Relaxed structures: HfZrSe2Te2

In HfZrSe2Te2, a fraction x of the Te atoms was replaced by S. Every composition used one cell of 12 atoms with 4 of these sites, and the atoms and the lattice relaxed.

HfZrSe2Te2 (Cm), relaxed in r2SCAN+D3(BJ) (VASP):
{"group": "Cm", "cell": {"a": 6.704, "b": 3.876, "c": 12.977, "beta": 90.0}, "sites": [["Hf", "2a", 0.4998, 0.5, 0.019], ["Se", "2a", 0.1665, 0.5, 0.1307], ["Se", "2a", 0.3334, 0, 0.3668], ["Te", "2a", 0.1666, 0.5, 0.624], ["Te", "2a", 0.3333, 0, 0.8789], ["Zr", "2a", 0.0003, 0, 0.4807]]}

HfZrSe2Te2 (Cm), relaxed in rev-vdW-DF2 (Quantum ESPRESSO):
{"group": "Cm", "cell": {"a": 6.656, "b": 3.841, "c": 12.987, "beta": 90.03}, "sites": [["Hf", "2a", 0.0003, 0, 0.0183], ["Se", "2a", 0.1666, 0.5, 0.3652], ["Se", "2a", 0.3335, 0, 0.1325], ["Te", "2a", 0.167, 0.5, 0.8754], ["Te", "2a", 0.3329, 0, 0.6272], ["Zr", "2a", 0.4997, 0.5, 0.4814]]}

HfZrSe2Te2 (Cm), relaxed in vdW-DF-cx (SIESTA):
{"group": "Cm", "cell": {"a": 6.611, "b": 3.815, "c": 12.792, "beta": 90.07}, "sites": [["Hf", "2a", 0.0005, 0, 0.0183], ["Se", "2a", 0.166, 0.5, 0.3627], ["Se", "2a", 0.334, 0, 0.1349], ["Te", "2a", 0.1671, 0.5, 0.8728], ["Te", "2a", 0.3329, 0, 0.6299], ["Zr", "2a", 0.4995, 0.5, 0.4814]]}

Hf2Zr2Se4Te3S (Cm), relaxed in rev-vdW-DF2 (Quantum ESPRESSO):
{"group": "Cm", "cell": {"a": 26.579, "b": 3.798, "c": 6.577, "beta": 104.14}, "sites": [["Hf", "2a", 0.0044, 0.5, 0.514], ["Hf", "2a", 0.0054, 0, 0.9995], ["S", "2a", 0.4517, 0.5, 0.62], ["Se", "2a", 0.0638, 0, 0.3957], ["Se", "2a", 0.0659, 0.5, 0.9026], ["Se", "2a", 0.1812, 0.5, 0.3498], ["Se", "2a", 0.182, 0, 0.8455], ["Te", "2a", 0.3146, 0.5, 0.1488], ["Te", "2a", 0.3158, 0, 0.6428], ["Te", "2a", 0.4335, 0, 0.1032], ["Zr", "2a", 0.2398, 0, 0.2377], ["Zr", "2a", 0.2419, 0.5, 0.7401]]}

Hf2Zr2Se4Te3S (Cm), relaxed in vdW-DF-cx (SIESTA):
{"group": "Cm", "cell": {"a": 26.21, "b": 3.773, "c": 6.532, "beta": 104.2}, "sites": [["Hf", "2a", 0.0043, 0.5, 0.5143], ["Hf", "2a", 0.0059, 0, 0.9998], ["S", "2a", 0.4505, 0.5, 0.6194], ["Se", "2a", 0.0649, 0, 0.397], ["Se", "2a", 0.0673, 0.5, 0.9031], ["Se", "2a", 0.1798, 0.5, 0.3486], ["Se", "2a", 0.1806, 0, 0.8441], ["Te", "2a", 0.3157, 0.5, 0.15], ["Te", "2a", 0.3171, 0, 0.6443], ["Te", "2a", 0.4327, 0, 0.102], ["Zr", "2a", 0.2395, 0, 0.2376], ["Zr", "2a", 0.2418, 0.5, 0.7399]]}
